Relaxed structures: BiSbO4

In BiSbO4, a fraction x of the Sb atoms was replaced by V. Every composition used one cell of 12 atoms with 2 of these sites, and the atoms and the lattice relaxed.

BiSbO4 (C2/c), relaxed in PBE (GPAW):
{"group": "C2/c", "cell": {"a": 12.146, "b": 4.959, "c": 5.631, "beta": 103.51}, "sites": [["Bi", "4e", 0, 0.2643, 0.75], ["O", "8f", 0.0966, 0.4094, 0.4605], ["O", "8f", 0.1866, 0.0207, 0.2011], ["Sb", "4d", 0.25, 0.25, 0.5]]}

BiVO4 (C2/c), unstable to distortion according to a learned potential, relaxed in PBE (GPAW):
{"group": "C2/c", "cell": {"a": 11.699, "b": 4.842, "c": 5.479, "beta": 100.09}, "sites": [["Bi", "4e", 0, 0.2629, 0.25], ["O", "8f", 0.099, 0.4004, 0.9455], ["O", "8f", 0.2018, 0.0202, 0.2295], ["V", "4c", 0.25, 0.25, 0]]}
